Relaxed structures: CdBiS2Cl

One point defect at a time was put into CdBiS2Cl: Bi-on-Cd antisite (next to 6 S); Bi vacancy; Cl interstitial. The perfect cell has 30 atoms. Its lattice was held, and the atoms relaxed.

CdBiS2Cl (C2/m), relaxed in r2SCAN:
{"group": "C2/m", "cell": {"a": 12.872, "b": 3.986, "c": 9.479, "beta": 90.1}, "sites": [["Bi", "4i", 0.2226, 0.5, 0.7985], ["Cd", "2a", 0, 0, 0], ["Cd", "2c", 0, 0, 0.5], ["Cl", "4i", 0.1326, 0.5, 0.4288], ["S", "4i", 0.0843, 0, 0.7502], ["S", "4i", 0.1434, 0.5, 0.0519]]}

A neutral Bi-on-Cd antisite (next to 6 S) in CdBiS2Cl (C2/m), 30-atom cell, spin-polarized, relaxed in r2SCAN:
{"group": "C2/m", "cell": {"a": 12.872, "b": 11.957, "c": 9.479, "beta": 90.1}, "sites": [["Bi", "2a", 0, 0, 0], ["Bi", "4i", 0.2218, 0.5, 0.7996], ["Bi", "8j", 0.2283, 0.1699, 0.7916], ["Cd", "2c", 0, 0, 0.5], ["Cd", "4g", 0, 0.3347, 0], ["Cd", "4h", 0, 0.334, 0.5], ["Cl", "4i", 0.1328, 0.5, 0.4296], ["Cl", "8j", 0.1324, 0.1685, 0.4243], ["S", "4i", 0.0923, 0, 0.7396], ["S", "4i", 0.1431, 0.5, 0.0537], ["S", "8j", 0.0853, 0.333, 0.7493], ["S", "8j", 0.1472, 0.1708, 0.049]]}

A neutral Bi-on-Cd antisite (next to 6 S) in CdBiS2Cl (C2/m), 30-atom cell, spin-polarized, relaxed in PBEsol:
{"group": "C2/m", "cell": {"a": 12.705, "b": 11.865, "c": 9.263, "beta": 90.11}, "sites": [["Bi", "2a", 0, 0, 0], ["Bi", "4i", 0.2261, 0.5, 0.7942], ["Bi", "8j", 0.2328, 0.1691, 0.7855], ["Cd", "2c", 0, 0, 0.5], ["Cd", "4g", 0, 0.3348, 0], ["Cd", "4h", 0, 0.334, 0.5], ["Cl", "4i", 0.1369, 0.5, 0.4302], ["Cl", "8j", 0.1368, 0.1681, 0.4244], ["S", "4i", 0.0933, 0, 0.7365], ["S", "4i", 0.1436, 0.5, 0.0552], ["S", "8j", 0.0854, 0.3322, 0.748], ["S", "8j", 0.148, 0.17, 0.0501]]}

A neutral Bi-on-Cd antisite (next to 6 S) in CdBiS2Cl (C2/m), 30-atom cell, spin-polarized, relaxed in r2SCAN+D3(BJ):
{"group": "C2/m", "cell": {"a": 12.734, "b": 11.892, "c": 9.389, "beta": 90.02}, "sites": [["Bi", "2a", 0, 0, 0], ["Bi", "4i", 0.224, 0.5, 0.7967], ["Bi", "8j", 0.2305, 0.1697, 0.7891], ["Cd", "2c", 0, 0, 0.5], ["Cd", "4g", 0, 0.3347, 0], ["Cd", "4h", 0, 0.334, 0.5], ["Cl", "4i", 0.1355, 0.5, 0.4302], ["Cl", "8j", 0.1353, 0.1682, 0.4246], ["S", "4i", 0.092, 0, 0.7385], ["S", "4i", 0.1435, 0.5, 0.0542], ["S", "8j", 0.085, 0.3329, 0.7483], ["S", "8j", 0.1474, 0.1709, 0.0498]]}

A neutral Bi vacancy in CdBiS2Cl (C2/m), 30-atom cell, spin-polarized, relaxed in r2SCAN:
29
Lattice="6.4359 5.9786 0.0255 -6.4359 5.9786 -0.0255 -0.0536 0 9.479" pbc="T T T"
Cd 0.053 3.956 0.055
Cd -6.364 5.979 0.098
Cd 0.053 8.001 0.055
S 1.867 1.992 0.494
S 1.819 5.979 0.475
S 1.867 9.965 0.494
Bi 3.624 3.791 1.99
Bi 3.624 8.166 1.99
S -1.148 4.135 2.293
S -1.148 7.822 2.293
S 5.293 5.979 2.398
Cl 1.691 5.979 4.12
Cl 1.685 2.037 4.164
Cl 1.685 9.92 4.164
Cd -0.047 3.991 4.635
Cd -0.047 7.967 4.635
Cd -6.404 5.979 4.666
Cl -1.741 2.005 5.366
Cl -1.741 9.952 5.366
Cl -1.678 5.979 5.525
S 0.997 4.011 7.115
S -5.438 5.979 7.142
S 0.997 7.946 7.115
Bi -3.638 3.978 7.538
Bi -3.638 7.979 7.538
Bi 2.77 5.979 7.55
S -1.862 5.979 8.698
S -1.898 2.017 9
S -1.898 9.94 9

A neutral Bi vacancy in CdBiS2Cl (C2/m), 30-atom cell, spin-polarized, relaxed in PBEsol:
29
Lattice="6.3527 5.9326 0.0244 -6.3527 5.9326 -0.0244 -0.0538 0 9.2626" pbc="T T T"
Cd 0.052 3.941 0.052
Cd -6.277 5.933 0.099
Cd 0.052 7.924 0.052
S 1.829 1.99 0.486
S 1.846 5.933 0.479
S 1.829 9.876 0.486
Bi 3.53 3.749 1.998
Bi 3.53 8.116 1.998
S -1.167 4.174 2.248
S -1.167 7.691 2.248
S 5.209 5.933 2.364
Cl 1.737 5.933 4.029
Cl 1.696 2.041 4.055
Cl 1.696 9.824 4.055
Cd -0.039 3.97 4.516
Cd -0.039 7.895 4.516
Cd -6.308 5.933 4.554
Cl -1.765 2.014 5.237
Cl -1.765 9.851 5.237
Cl -1.687 5.933 5.413
S 0.986 3.987 6.934
S 0.986 7.878 6.934
S -5.365 5.933 6.952
Bi -3.533 3.947 7.325
Bi 2.792 5.933 7.324
Bi -3.533 7.918 7.325
S -1.906 5.933 8.601
S -1.877 2.009 8.789
S -1.877 9.856 8.789

A neutral Bi vacancy in CdBiS2Cl (C2/m), 30-atom cell, spin-polarized, relaxed in r2SCAN+D3(BJ):
29
Lattice="6.3669 5.9461 0.0294 -6.3669 5.9461 -0.0294 -0.0469 0 9.3884" pbc="T T T"
Cd 0.053 3.937 0.061
Cd -6.303 5.946 0.095
Cd 0.053 7.955 0.061
S 1.853 1.976 0.496
S 1.821 5.946 0.476
S 1.853 9.916 0.496
Bi 3.559 3.763 2.001
Bi 3.559 8.13 2.001
S -1.156 4.147 2.284
S -1.156 7.745 2.284
S 5.23 5.946 2.399
Cl 1.703 2.03 4.106
Cl 1.717 5.946 4.08
Cl 1.703 9.862 4.106
Cd -0.041 3.972 4.588
Cd -6.318 5.946 4.613
Cd -0.041 7.92 4.588
Cl -1.745 2.002 5.324
Cl -1.745 9.89 5.324
Cl -1.696 5.946 5.466
S 0.986 3.992 7.037
S 0.986 7.9 7.037
S -5.381 5.946 7.053
Bi -3.573 3.955 7.437
Bi 2.775 5.946 7.449
Bi -3.573 7.938 7.437
S -1.845 5.946 8.636
S -1.871 2.007 8.913
S -1.871 9.886 8.913

A neutral Cl interstitial in CdBiS2Cl (C2/m), 30-atom cell, relaxed in r2SCAN:
31
Lattice="6.4359 5.9786 0.0255 -6.4359 5.9786 -0.0255 -0.0536 0 9.479" pbc="T T T"
Cd 6.278 5.885 0.043
Cd -0.046 7.781 0.1
S 1.623 5.932 0.581
S 1.853 9.892 0.563
Cl 1.269 1.853 0.949
Bi -2.976 5.812 1.897
Bi 3.397 7.86 1.918
S -1.243 3.903 2.382
S 5.163 5.786 2.403
S -1.199 7.917 2.443
Bi 3.44 3.852 2.494
Cl 1.56 5.793 4.101
Cl 1.606 9.928 4.092
Cl 1.557 1.875 4.205
Cd 0.008 7.858 4.712
Cd -0.302 3.885 4.787
Cd 6.27 5.864 4.803
Cl -1.951 9.879 5.237
Cl -1.902 1.825 5.387
Cl -1.887 5.93 5.399
Bi -3.722 7.859 6.941
S 1.054 7.819 7.047
S 0.842 3.797 7.092
S -5.431 5.924 7.106
Bi -3.679 3.874 7.577
Bi 2.61 5.809 7.665
S -1.184 9.761 8.425
S -2.031 1.854 8.991
S -2.055 5.963 8.964
S 3.412 3.423 9.252
Cd -0.293 3.964 9.42

A neutral Cl interstitial in CdBiS2Cl (C2/m), 30-atom cell, relaxed in PBEsol:
31
Lattice="6.3527 5.9326 0.0244 -6.3527 5.9326 -0.0244 -0.0538 0 9.2626" pbc="T T T"
Cd 6.181 5.839 0.044
Cd -0.028 7.705 0.147
S 1.644 5.865 0.586
S 1.823 9.807 0.568
Cl 1.281 1.847 0.94
Bi -3.001 5.786 1.908
Bi 3.335 7.827 1.922
S -1.195 3.895 2.309
S 5.098 5.743 2.365
S -1.225 7.876 2.409
Bi 3.3 3.862 2.452
Cl 1.592 5.781 4.01
Cl 1.632 9.846 4.011
Cl 1.606 1.84 4.131
Cd -0.008 7.807 4.601
Cd -0.294 3.841 4.674
Cd 6.18 5.815 4.702
Cl -2.006 9.833 5.141
Cl -1.919 1.816 5.265
Cl -1.906 5.842 5.253
Bi -3.593 7.739 6.791
S 0.863 3.761 6.903
S -5.373 5.861 6.946
S 1.006 7.736 6.89
Bi -3.616 3.817 7.352
Bi 2.635 5.754 7.434
S -1.13 9.662 8.198
S -2.065 5.956 8.738
S -1.996 1.854 8.772
S 3.361 3.399 9.007
Cd -0.311 3.966 9.149

A neutral Cl interstitial in CdBiS2Cl (C2/m), 30-atom cell, relaxed in r2SCAN+D3(BJ):
31
Lattice="6.3669 5.9461 0.0294 -6.3669 5.9461 -0.0294 -0.0469 0 9.3884" pbc="T T T"
Cd 6.209 5.851 0.047
Cd -0.037 7.744 0.101
S 1.623 5.89 0.59
S 1.824 9.838 0.567
Cl 1.254 1.852 0.959
Bi -2.964 5.794 1.904
Bi 3.348 7.825 1.929
S -1.215 3.891 2.358
S 5.112 5.755 2.389
S -1.189 7.885 2.421
Bi 3.364 3.846 2.472
Cl 1.577 5.78 4.068
Cl 1.627 9.872 4.065
Cl 1.57 1.849 4.168
Cd -0.288 3.852 4.736
Cd 0.003 7.824 4.668
Cd 6.201 5.83 4.765
Cl -1.956 9.835 5.183
Cl -1.913 1.814 5.335
Cl -1.882 5.88 5.335
Bi -3.643 7.797 6.878
S 0.844 3.772 7.012
S -5.375 5.891 7.034
S 1.04 7.759 6.982
Bi -3.622 3.844 7.482
Bi 2.618 5.769 7.574
S -1.169 9.711 8.311
S -2.004 1.852 8.899
S -2.042 5.947 8.869
S 3.374 3.382 9.162
Cd -0.284 3.955 9.315
